Relaxed structures from a DFT study of Li on Si's site in Si3N4 (P63/m)

They can include metastable forms and reference structures, such as a clean host or a free molecule. Learned potentials proposed many of the starting structures, and made any amorphous part.

A periodic cell (LiN48Si35, charge -3), relaxed in r2SCAN:
84
Lattice="3.8028 -6.5866 5.8122 -7.6055 0 5.8122 -3.8028 -6.5866 -5.8122" pbc="T T T"
N -2.801 -8.737 -2.182
N -6.251 -6.423 -2.163
N -2.4 -4.59 -2.184
N -1.143 -10.978 -0.872
Si -3.568 -9.289 -0.719
N -5.176 -8.577 -0.728
N -8.992 -6.808 -0.744
N -1.449 -6.773 -0.733
Si -6.202 -5.434 -0.74
Si -1.589 -5.06 -0.741
N -4.779 -4.45 -0.691
N -1.372 -1.962 -0.733
Li -0.254 -10.503 0.732
N -7.598 -8.778 0.705
N -2.806 -8.733 0.727
N 0.017 -8.635 0.74
Si -6.002 -8.111 0.728
Si -1.35 -7.753 0.728
Si -8.977 -7.72 0.729
N -6.186 -6.386 0.731
N -2.394 -4.59 0.734
Si -3.992 -3.924 0.728
N -3.799 -2.202 0.736
Si -2.213 -1.499 0.72
Si -9.2 -5.058 2.139
Si -2.407 -12.004 2.193
Si -5.414 -11.657 2.19
N -3.836 -10.995 2.158
Si -3.574 -9.289 2.172
N -5.174 -8.565 2.182
N -8.985 -6.803 2.197
N -1.463 -6.777 2.194
Si -6.214 -5.436 2.185
Si 1.418 -5.423 2.182
Si -1.575 -5.068 2.185
N -7.569 -4.393 2.222
N -4.796 -4.432 2.179
N 0.016 -4.385 2.185
Si -7.398 -2.683 2.181
Si 0.217 -2.667 2.182
N -1.376 -1.975 2.173
N -1.129 -11.002 2.33
N -6.228 -11.208 3.636
Si -0.227 -10.529 3.6
N -7.597 -8.78 3.613
N -2.797 -8.748 3.632
Si -6.011 -8.12 3.645
Si 1.571 -8.119 3.612
Si -1.38 -7.755 3.622
Si -8.976 -7.745 3.646
N -6.172 -6.383 3.64
N 1.348 -6.411 3.604
N -2.422 -4.609 3.636
Si -4.004 -3.916 3.623
N -6.576 -2.18 3.635
N -3.8 -2.211 3.608
Si -2.211 -1.53 3.636
Si -5.174 -1.158 3.63
Si -7.836 -10.51 3.673
N -0.009 -8.796 3.675
N -3.766 -10.981 5.044
Si -5.395 -11.645 5.123
Si -3.595 -9.271 5.078
N -5.155 -8.54 5.087
N -1.435 -6.804 5.087
Si -6.204 -5.426 5.092
Si 1.398 -5.416 5.061
Si -1.599 -5.078 5.091
N -7.592 -4.386 5.098
N -4.815 -4.386 5.066
N -0.032 -4.407 5.088
Si -7.394 -2.667 5.085
N -6.113 -11.231 6.537
N -2.775 -8.783 6.538
Si -6.05 -8.108 6.54
Si -1.382 -7.754 6.535
N 1.377 -6.383 6.532
N -6.097 -6.338 6.535
N -2.447 -4.638 6.534
Si -4.013 -3.906 6.532
N -6.583 -2.163 6.538
N -5.151 -8.537 7.994
N -1.429 -6.804 7.984
N -4.805 -4.386 7.967

A periodic cell (LiN48Si35, charge -1, atomic moments summing to 1.4 μB), relaxed in r2SCAN:
84
Lattice="3.8028 -6.5866 5.8122 -7.6055 0 5.8122 -3.8028 -6.5866 -5.8122" pbc="T T T"
N -2.799 -8.753 -2.178
N -6.244 -6.416 -2.164
N -2.407 -4.6 -2.173
N -1.103 -11.003 -0.849
Si -3.589 -9.289 -0.724
N -5.18 -8.573 -0.726
N -9.01 -6.813 -0.736
N -1.437 -6.778 -0.731
Si -6.204 -5.438 -0.737
Si -1.587 -5.052 -0.727
N -4.794 -4.432 -0.699
N -1.381 -1.972 -0.735
Li -0.245 -10.498 0.73
N -7.598 -8.777 0.732
N -2.806 -8.751 0.727
N 0.022 -8.626 0.728
Si -6.006 -8.106 0.727
Si -8.984 -7.739 0.728
Si -1.428 -7.712 0.729
N -6.192 -6.381 0.731
N -2.405 -4.599 0.735
Si -3.999 -3.92 0.729
N -3.802 -2.201 0.71
Si -2.214 -1.509 0.722
Si -2.413 -12.019 2.192
Si -5.408 -11.663 2.178
N -3.825 -10.995 2.168
Si -3.589 -9.29 2.178
N -5.179 -8.563 2.184
N -9.003 -6.81 2.194
N -1.442 -6.782 2.191
Si -6.21 -5.433 2.181
Si 1.416 -5.411 2.19
Si -9.186 -5.078 2.181
Si -1.576 -5.057 2.185
N -7.583 -4.393 2.213
N -4.805 -4.42 2.179
N 0.015 -4.388 2.182
Si -7.391 -2.681 2.182
Si 0.209 -2.67 2.18
N -1.381 -1.979 2.176
N -1.1 -11.018 2.303
N -6.224 -11.205 3.627
Si -0.223 -10.537 3.61
N -2.796 -8.758 3.63
N -0.008 -8.795 3.58
Si -6.004 -8.103 3.637
Si 1.581 -8.109 3.621
Si -1.391 -7.75 3.627
Si -8.997 -7.748 3.644
N -6.178 -6.377 3.639
N 1.361 -6.405 3.607
N -2.422 -4.617 3.633
Si -4.003 -3.914 3.624
N -6.587 -2.176 3.633
N -3.804 -2.208 3.614
Si -2.216 -1.529 3.636
Si -5.18 -1.163 3.626
Si -7.823 -10.518 3.661
N -7.599 -8.774 3.7
Si -5.382 -11.668 5.082
N -3.78 -10.981 5.055
Si -3.587 -9.272 5.082
N -5.165 -8.55 5.084
N -1.425 -6.806 5.082
Si -6.2 -5.41 5.084
Si 1.393 -5.428 5.069
Si -1.596 -5.078 5.087
N -7.594 -4.387 5.094
N -4.812 -4.383 5.07
N -0.019 -4.408 5.088
Si -7.398 -2.667 5.085
N -6.09 -11.214 6.538
N -2.781 -8.778 6.538
Si -5.968 -8.056 6.538
Si -1.381 -7.751 6.534
N 1.392 -6.386 6.534
N -6.109 -6.329 6.535
N -2.438 -4.633 6.531
Si -4.006 -3.905 6.532
N -6.592 -2.167 6.538
N -5.167 -8.553 7.992
N -1.424 -6.805 7.984
N -4.804 -4.38 7.973

A periodic cell (LiN48Si35, charge +1), relaxed in r2SCAN:
84
Lattice="3.8028 -6.5866 5.8122 -7.6055 0 5.8122 -3.8028 -6.5866 -5.8122" pbc="T T T"
Li -3.877 -6.457 -5.024
N -2.772 -8.706 -2.181
Si -6.001 -8.045 -2.166
N -6.193 -6.312 -2.195
N -2.43 -4.578 -2.173
N -4.839 -4.36 -0.801
Si -3.533 -9.189 -0.699
N -5.134 -8.483 -0.712
N -9.011 -6.756 -0.733
N -1.374 -6.728 -0.728
Si -6.253 -5.362 -0.74
Si -1.586 -5.015 -0.717
N -1.414 -1.926 -0.739
N -0.883 -11.117 -0.554
N -0.21 -10.663 0.728
N -2.635 -8.735 0.739
Si -5.991 -8.036 0.731
Si -8.944 -7.704 0.724
Si -1.165 -7.69 0.737
N -6.211 -6.312 0.716
N -2.437 -4.548 0.722
Si -4.043 -3.887 0.689
N -3.859 -2.169 0.696
Si -2.274 -1.544 0.721
N -7.578 -8.735 0.754
N -0.886 -11.134 2.003
Si -2.429 -11.996 2.142
Si -5.368 -11.596 2.177
N -3.766 -10.913 2.173
Si -3.549 -9.184 2.171
N -5.152 -8.487 2.179
N -9.01 -6.752 2.179
N -1.385 -6.724 2.193
Si -6.248 -5.361 2.173
Si 1.398 -5.347 2.196
Si -9.227 -5.027 2.193
Si -1.592 -5.009 2.174
N -4.836 -4.353 2.169
N -7.652 -4.326 2.15
N 0.002 -4.322 2.178
Si 0.207 -2.62 2.188
N -1.376 -1.9 2.173
Si -0.195 -10.467 3.543
N -0.049 -8.742 3.531
N -6.213 -11.155 3.628
Si 1.548 -8.053 3.611
Si -6.017 -8.038 3.638
Si -8.982 -7.682 3.649
Si -1.416 -7.676 3.634
N -6.197 -6.31 3.631
N 1.431 -6.315 3.645
N -2.419 -4.552 3.633
Si -4.009 -3.853 3.628
N -6.64 -2.086 3.603
N -3.795 -2.134 3.631
Si -5.193 -1.11 3.613
Si -7.776 -10.45 3.726
N -7.611 -8.733 3.725
N -2.825 -8.688 3.663
Si -5.423 -11.62 5.077
N -3.849 -10.916 5.113
Si -3.667 -9.186 5.105
N -5.284 -8.534 5.119
N -1.397 -6.729 5.086
Si 1.383 -5.408 5.119
Si -6.209 -5.347 5.087
Si -1.572 -5.001 5.083
N -7.604 -4.318 5.082
N -4.813 -4.32 5.101
N 0.039 -4.329 5.102
Si -7.42 -2.612 5.063
N -6.415 -11.364 6.54
N -2.843 -8.673 6.536
Si -6.213 -8.006 6.534
Si -1.422 -7.687 6.531
N 1.424 -6.394 6.536
N -6.136 -6.259 6.548
N -2.405 -4.558 6.544
N -6.637 -2.029 6.528
Si -3.993 -3.866 6.575
Si -3.672 -9.182 7.965
N -5.3 -8.546 7.954
N -1.394 -6.735 7.982
N -4.807 -4.325 8.065

A periodic cell (LiN48Si35, charge +1, atomic moments summing to 1.5 μB), relaxed in r2SCAN:
84
Lattice="3.8028 -6.5866 5.8122 -7.6055 0 5.8122 -3.8028 -6.5866 -5.8122" pbc="T T T"
N -2.814 -8.732 -2.18
N -6.284 -6.404 -2.154
N -2.394 -4.512 -2.17
N -1.097 -11.04 -0.847
Si -3.634 -9.292 -0.759
N -5.199 -8.555 -0.728
N -9.067 -6.722 -0.7
N -1.497 -6.718 -0.742
Si -6.188 -5.431 -0.735
Si -1.587 -4.953 -0.729
N -4.795 -4.402 -0.707
N -1.379 -1.96 -0.727
Li -0.349 -11.797 0.711
N -7.63 -8.757 0.741
N -2.861 -8.726 0.719
Si -6.027 -8.101 0.725
Si -8.996 -7.702 0.736
Si -1.943 -7.361 0.724
N -6.192 -6.374 0.728
N -2.433 -4.608 0.742
Si -4.024 -3.885 0.73
N -3.799 -2.174 0.713
Si -2.215 -1.486 0.726
Si -2.432 -11.998 2.211
Si -5.428 -11.632 2.161
N -3.839 -10.98 2.164
Si -3.621 -9.294 2.2
N -5.191 -8.549 2.183
N -9.061 -6.732 2.184
N -1.487 -6.729 2.187
Si -6.198 -5.432 2.175
Si 1.373 -5.439 2.189
Si -1.589 -4.968 2.213
N -7.561 -4.368 2.203
N -4.815 -4.4 2.184
N 0.009 -4.368 2.172
Si -7.313 -2.662 2.208
Si 0.2 -2.646 2.177
N -1.397 -1.971 2.181
N -1.067 -11.076 2.293
Si -9.142 -5.005 2.252
N 0.003 -8.773 3.529
N -6.225 -11.126 3.613
Si -0.249 -10.505 3.584
N -2.763 -8.754 3.603
Si -6.027 -8.095 3.625
Si 1.585 -8.092 3.634
Si -9.019 -7.73 3.637
Si -1.368 -7.74 3.617
N -6.221 -6.373 3.629
N 1.305 -6.401 3.609
N -2.446 -4.574 3.646
Si -4.04 -3.894 3.644
Si -2.238 -1.515 3.637
Si -5.181 -1.11 3.646
Si -7.873 -10.505 3.667
N -7.627 -8.747 3.708
N -6.555 -2.161 3.665
N -3.83 -2.182 3.651
Si -5.344 -11.585 5.004
N -5.084 -8.504 5.04
N -3.76 -10.953 5.072
Si -3.513 -9.255 5.064
N -1.43 -6.79 5.07
Si -6.235 -5.445 5.085
Si 1.362 -5.402 5.051
Si -1.625 -5.063 5.091
N -7.588 -4.37 5.11
N -4.839 -4.425 5.09
N -0.048 -4.393 5.086
Si -7.389 -2.644 5.098
N -6.109 -10.962 6.54
N -2.755 -8.759 6.54
Si -5.778 -8.112 6.539
Si -1.369 -7.715 6.536
N -6.27 -6.463 6.534
N 1.419 -6.358 6.535
N -2.46 -4.603 6.529
Si -4.04 -3.9 6.537
N -6.6 -2.127 6.548
N -6.778 -9.784 6.554
N -5.069 -8.49 8.033
N -1.438 -6.772 7.993
N -4.832 -4.418 7.961

A periodic cell (LiN48Si35, charge +3), relaxed in r2SCAN:
84
Lattice="3.8028 -6.5866 5.8122 -7.6055 0 5.8122 -3.8028 -6.5866 -5.8122" pbc="T T T"
Li -3.866 -6.434 -5.05
N -2.79 -8.728 -2.172
N -6.17 -6.332 -2.211
N -2.42 -4.52 -2.198
Si -3.629 -9.245 -0.753
Si -6.224 -5.402 -0.753
N -4.838 -4.348 -0.818
N -5.187 -8.521 -0.73
N -9.018 -6.757 -0.72
N -1.48 -6.692 -0.74
Si -1.595 -4.936 -0.749
N -1.4 -1.937 -0.744
N -0.895 -11.09 -0.544
N -0.212 -10.611 0.725
N -2.836 -8.715 0.727
Si -6.009 -8.067 0.731
Si -8.95 -7.704 0.733
Si -1.905 -7.35 0.725
N -6.177 -6.343 0.709
N -2.456 -4.577 0.717
Si -4.061 -3.884 0.683
N -3.849 -2.174 0.679
Si -2.264 -1.547 0.715
N -7.596 -8.745 0.772
N -0.899 -11.09 1.99
Si -2.416 -12.003 2.137
Si -5.388 -11.62 2.183
N -3.781 -10.951 2.167
Si -3.629 -9.247 2.206
N -5.193 -8.513 2.206
N -9.024 -6.761 2.197
N -1.483 -6.693 2.19
Si -6.233 -5.403 2.164
Si 1.391 -5.328 2.235
Si -9.231 -5.032 2.182
Si -1.602 -4.936 2.196
N -7.635 -4.372 2.152
N -4.846 -4.36 2.168
N 0.002 -4.324 2.168
Si -7.346 -2.685 2.2
Si 0.205 -2.612 2.18
N -1.39 -1.94 2.164
Si -0.201 -10.44 3.515
N -0.007 -8.718 3.465
N -6.206 -11.138 3.638
N -2.762 -8.762 3.617
Si 1.578 -8.04 3.616
Si -1.396 -7.703 3.616
N -6.219 -6.323 3.643
N -2.43 -4.539 3.646
Si -4.025 -3.853 3.635
N -6.571 -2.146 3.638
N -3.804 -2.143 3.627
Si -2.217 -1.476 3.626
Si -5.176 -1.11 3.629
Si -7.777 -10.451 3.747
Si -6.03 -8.041 3.654
Si -9 -7.71 3.652
N 1.423 -6.313 3.652
N -7.612 -8.728 3.804
Si -5.422 -11.624 5.083
N -3.825 -10.961 5.11
Si -3.544 -9.276 5.069
N -5.116 -8.484 5.076
N -1.417 -6.758 5.066
Si 1.388 -5.407 5.133
Si -6.223 -5.337 5.065
Si -1.599 -5.03 5.09
N 0.016 -4.365 5.1
N -7.604 -4.32 5.1
N -4.816 -4.349 5.112
Si -7.4 -2.607 5.079
N -6.409 -11.325 6.538
N -2.819 -8.699 6.537
Si -5.44 -7.78 6.544
Si -1.398 -7.687 6.53
N 1.438 -6.402 6.535
N -6.636 -2.032 6.538
N -6.156 -6.285 6.558
N -2.423 -4.582 6.55
Si -3.999 -3.872 6.583
N -5.118 -8.487 8.009
N -1.412 -6.753 7.988
N -4.807 -4.334 8.077

A periodic cell (LiN48Si35, charge -2, atomic moments summing to 0.7 μB), relaxed in r2SCAN:
84
Lattice="3.8028 -6.5866 5.8122 -7.6055 0 5.8122 -3.8028 -6.5866 -5.8122" pbc="T T T"
N -2.801 -8.736 -2.179
N -6.241 -6.423 -2.167
N -2.395 -4.602 -2.187
N -1.143 -10.971 -0.861
Si -3.581 -9.295 -0.726
N -5.179 -8.579 -0.728
N -8.983 -6.811 -0.741
N -1.42 -6.78 -0.731
Si -6.195 -5.435 -0.745
Si -1.58 -5.053 -0.741
N -4.775 -4.442 -0.7
N -1.371 -1.968 -0.734
Li -0.24 -10.572 0.728
N -7.593 -8.778 0.729
N -2.814 -8.737 0.725
N 0.021 -8.65 0.73
Si -5.998 -8.107 0.728
Si -8.975 -7.723 0.729
Si -1.419 -7.721 0.727
N -6.175 -6.384 0.728
N -2.391 -4.603 0.732
Si -3.986 -3.926 0.723
N -3.794 -2.206 0.71
Si -2.21 -1.5 0.719
Si -9.188 -5.063 2.135
Si -2.409 -12.005 2.193
Si -5.414 -11.666 2.191
N -3.837 -10.999 2.157
Si -3.58 -9.299 2.178
N -5.175 -8.569 2.185
N -8.972 -6.808 2.199
N -1.427 -6.783 2.188
Si -6.205 -5.435 2.18
Si 1.422 -5.415 2.192
Si -1.565 -5.059 2.184
N -7.564 -4.398 2.226
N -4.79 -4.43 2.174
N 0.024 -4.383 2.184
Si -7.383 -2.693 2.183
Si 0.216 -2.662 2.18
N -1.378 -1.977 2.172
N -1.13 -10.992 2.317
N -6.221 -11.21 3.64
Si -0.22 -10.544 3.592
N 0.002 -8.796 3.586
N -2.799 -8.744 3.63
Si -5.998 -8.109 3.64
Si 1.588 -8.108 3.62
Si -1.383 -7.756 3.625
Si -8.983 -7.747 3.639
N -6.164 -6.381 3.639
N 1.358 -6.405 3.609
N -2.42 -4.629 3.633
Si -3.998 -3.921 3.621
N -6.575 -2.177 3.634
N -3.798 -2.216 3.608
Si -2.211 -1.531 3.634
Si -5.168 -1.16 3.631
Si -7.827 -10.525 3.682
N -7.59 -8.778 3.701
N -3.761 -10.985 5.04
Si -5.385 -11.653 5.125
Si -3.58 -9.283 5.08
N -5.149 -8.54 5.085
N -1.422 -6.811 5.082
Si -6.197 -5.417 5.084
Si 1.397 -5.417 5.071
Si -1.597 -5.085 5.093
N -7.586 -4.387 5.1
N -4.807 -4.388 5.071
N -0.031 -4.41 5.088
Si -7.388 -2.667 5.085
N -6.101 -11.223 6.537
N -2.773 -8.782 6.539
Si -5.967 -8.077 6.54
Si -1.376 -7.756 6.534
N 1.379 -6.385 6.536
N -6.116 -6.34 6.535
N -2.445 -4.645 6.535
Si -4.005 -3.905 6.536
N -6.582 -2.163 6.538
N -5.149 -8.54 7.997
N -1.421 -6.81 7.983
N -4.8 -4.383 7.974

A periodic cell (LiN48Si35, atomic moments summing to 2.1 μB), relaxed in r2SCAN:
84
Lattice="3.8028 -6.5866 5.8122 -7.6055 0 5.8122 -3.8028 -6.5866 -5.8122" pbc="T T T"
N -2.792 -8.769 -2.173
N -6.215 -6.407 -2.166
N -2.418 -4.614 -2.183
N -1.088 -11.03 -0.85
Si -3.597 -9.281 -0.721
N -5.181 -8.564 -0.723
N -9 -6.813 -0.738
N -1.443 -6.779 -0.733
Si -6.202 -5.436 -0.722
Si -1.591 -5.054 -0.724
N -4.798 -4.427 -0.692
N -1.384 -1.972 -0.738
Li -0.231 -10.508 0.728
N -7.599 -8.778 0.739
N -2.797 -8.76 0.73
N 0.02 -8.631 0.725
Si -6.011 -8.102 0.73
Si -8.985 -7.743 0.727
Si -1.427 -7.705 0.728
N -6.194 -6.38 0.735
N -2.408 -4.597 0.735
Si -3.998 -3.916 0.738
N -3.801 -2.197 0.702
Si -2.21 -1.515 0.721
Si -2.458 -12.032 2.189
Si -5.413 -11.665 2.173
N -3.83 -10.98 2.167
Si -3.607 -9.27 2.174
N -5.189 -8.556 2.188
N -9.006 -6.815 2.194
N -1.442 -6.778 2.19
Si -6.207 -5.431 2.185
Si 1.413 -5.41 2.18
Si -9.172 -5.086 2.181
Si -1.579 -5.051 2.185
N -7.582 -4.39 2.213
N -4.806 -4.416 2.183
N 0.014 -4.389 2.182
Si -7.389 -2.678 2.18
Si 0.212 -2.674 2.178
N -1.375 -1.975 2.176
N -1.098 -11.033 2.316
N -6.223 -11.211 3.63
Si -7.816 -10.516 3.644
Si -0.21 -10.521 3.648
N -2.786 -8.775 3.624
N -0.015 -8.791 3.566
Si -6.008 -8.097 3.643
Si 1.588 -8.113 3.615
Si -9.002 -7.748 3.646
Si -1.397 -7.739 3.626
N -6.182 -6.376 3.641
N 1.37 -6.406 3.606
N -2.419 -4.61 3.635
Si -4.003 -3.911 3.626
N -6.59 -2.171 3.631
N -3.801 -2.202 3.612
Si -2.211 -1.536 3.634
Si -5.182 -1.166 3.623
N -7.604 -8.778 3.711
Si -5.368 -11.672 5.079
N -3.775 -10.98 5.05
Si -3.585 -9.271 5.084
N -5.164 -8.556 5.083
N -1.422 -6.802 5.082
Si -6.204 -5.406 5.082
Si 1.375 -5.438 5.066
Si -1.598 -5.075 5.087
N -7.602 -4.386 5.088
N -4.816 -4.379 5.07
N -0.016 -4.403 5.091
Si -7.398 -2.667 5.083
N -6.087 -11.226 6.536
N -2.78 -8.775 6.537
Si -5.969 -8.053 6.534
Si -1.383 -7.749 6.534
N 1.402 -6.385 6.536
N -6.112 -6.33 6.531
N -2.439 -4.631 6.532
Si -4.008 -3.906 6.529
N -6.592 -2.167 6.537
N -5.17 -8.557 7.986
N -1.415 -6.802 7.984
N -4.805 -4.382 7.973

A periodic cell (LiN96Si71, charge -3), relaxed in r2SCAN:
168
Lattice="0 13.1731 0 11.4083 6.5866 0 -3.8028 6.5866 -11.6244" pbc="T T T"
N -2.322 8.525 -10.9
N 1.026 10.973 -10.9
N 3.802 10.975 -10.897
Si -2.245 11.655 -10.899
Si 5.387 11.686 -10.901
Si 2.412 12.007 -10.901
N -2.294 13.431 -10.901
N 5.173 13.386 -10.901
N 1.335 15.12 -10.902
Li 7.34 15.845 -10.899
Si -0.223 15.865 -10.904
N -2.786 17.602 -10.9
N 0.001 17.575 -10.903
N 4.793 17.617 -10.9
N 7.625 17.72 -10.895
Si 1.601 18.237 -10.9
Si -1.378 18.634 -10.9
Si 6.253 18.591 -10.898
N 1.42 19.964 -10.898
N 5.194 21.752 -10.897
Si 3.604 22.432 -10.896
Si -1.608 8.118 -9.485
Si -2.407 14.34 -9.455
Si 2.193 14.684 -9.455
N 3.759 15.357 -9.455
Si 4.033 17.061 -9.456
N -1.38 6.371 -9.427
N 0.025 8.78 -9.4
Si 0.202 10.489 -9.445
N -1.349 11.234 -9.441
N 6.225 11.211 -9.445
N 2.363 12.956 -9.449
Si 5.194 14.352 -9.431
N -1.025 15.389 -9.44
N 2.427 17.778 -9.444
N 6.146 19.574 -9.432
Si 1.381 20.915 -9.442
Si 6.016 21.28 -9.441
N 2.804 21.915 -9.446
N 7.609 21.966 -9.443
Si 7.812 23.685 -9.448
N 6.464 15.362 -9.287
Si -1.374 5.435 -7.99
N -2.415 8.566 -7.988
Si 3.594 9.252 -7.994
N 1.023 10.989 -7.986
N 3.792 10.962 -7.995
Si -2.222 11.648 -8.01
Si 5.378 11.654 -7.992
Si 2.417 12.013 -7.997
N 5.137 13.347 -7.972
N -2.391 13.387 -8.001
N 1.364 15.131 -7.993
Si 7.373 15.831 -8.021
Si -0.207 15.856 -7.993
N 0.008 17.566 -7.977
N 4.798 17.609 -7.987
Si 1.602 18.235 -7.994
Si 6.224 18.598 -8.005
N 1.426 19.96 -7.987
N 5.187 21.748 -7.982
N 8.622 24.177 -7.989
N 7.603 17.569 -7.948
Si -1.599 8.111 -6.553
Si 5.204 14.331 -6.553
N -1.405 6.381 -6.533
Si 1.379 7.738 -6.538
N 0.003 8.78 -6.521
N 2.789 8.751 -6.539
Si 0.205 10.497 -6.543
Si 7.814 10.501 -6.541
N -1.372 11.214 -6.542
N 6.226 11.197 -6.541
N 2.382 12.964 -6.543
Si 2.222 14.692 -6.547
N 6.607 15.336 -6.497
N -1.017 15.352 -6.55
N 3.811 15.368 -6.546
Si 4.017 17.084 -6.545
N 2.427 17.784 -6.533
N 6.191 19.555 -6.537
Si 8.992 20.914 -6.547
Si 6.018 21.276 -6.538
N 7.608 21.957 -6.538
N 0.001 4.39 -5.099
Si 1.592 5.061 -5.081
Si -1.379 5.432 -5.082
N 1.413 6.79 -5.083
N 5.18 8.556 -5.084
Si 3.596 9.26 -5.092
N 1.017 10.996 -5.087
N 3.799 10.976 -5.098
N 8.619 11.005 -5.089
Si 5.391 11.658 -5.09
Si 2.417 12.02 -5.091
N 5.21 13.377 -5.085
N 1.388 15.146 -5.099
N 8.995 15.149 -5.08
Si -0.202 15.841 -5.095
Si 7.404 15.841 -5.076
N 4.82 17.585 -5.088
N 7.607 17.564 -5.064
Si 9.196 18.246 -5.092
Si 6.224 18.601 -5.089
N 9.011 19.968 -5.095
N -1.002 15.337 -3.675
N 3.808 15.366 -3.652
N 2.432 4.624 -3.631
N 6.184 6.378 -3.636
Si 1.383 7.738 -3.628
Si 6.021 8.103 -3.631
N 0.006 8.782 -3.631
N 2.783 8.765 -3.643
N 7.609 8.783 -3.64
Si 0.207 10.5 -3.633
Si 7.817 10.5 -3.631
N 6.224 11.194 -3.643
N 2.395 12.967 -3.644
N 9.998 12.968 -3.632
Si 5.187 14.327 -3.635
Si 2.205 14.699 -3.624
Si 9.822 14.69 -3.633
N 6.596 15.337 -3.62
Si 4.011 17.083 -3.634
N 10.033 17.79 -3.638
Si 9.004 20.918 -3.626
Si -0.234 2.658 -2.152
N -0.002 4.396 -2.22
Si 1.582 5.058 -2.163
Si 6.222 5.426 -2.181
N 1.417 6.799 -2.177
N 5.163 8.543 -2.188
Si 3.594 9.271 -2.192
N 1.018 11.002 -2.186
N 3.809 10.98 -2.208
N 8.599 11.024 -2.19
Si 5.404 11.651 -2.18
Si 2.426 12.022 -2.185
Si 10.026 12.012 -2.167
N 5.228 13.373 -2.185
N 1.386 15.151 -2.188
N 8.993 15.163 -2.186
Si 7.399 15.838 -2.172
N 7.596 17.55 -2.174
N 4.827 17.578 -2.189
Si 9.181 18.242 -2.186
N 8.939 19.935 -2.206
N 10.262 8.781 -0.887
N 3.828 15.366 -0.775
Si 4.006 3.903 -0.732
N 2.453 4.646 -0.732
N 6.165 6.37 -0.728
Si 1.396 7.754 -0.722
Si 8.995 7.766 -0.747
Si 5.994 8.097 -0.725
N 0.004 8.792 -0.729
N 2.777 8.803 -0.746
N 7.559 8.77 -0.727
Si 0.206 10.511 -0.727
Si 7.835 10.474 -0.721
N 6.228 11.19 -0.732
N 2.423 12.957 -0.749
N 9.95 12.987 -0.74
Si 5.185 14.329 -0.73
Si 2.196 14.705 -0.691
Si 9.82 14.693 -0.728
N 6.607 15.328 -0.72
N 10.028 17.799 -0.732
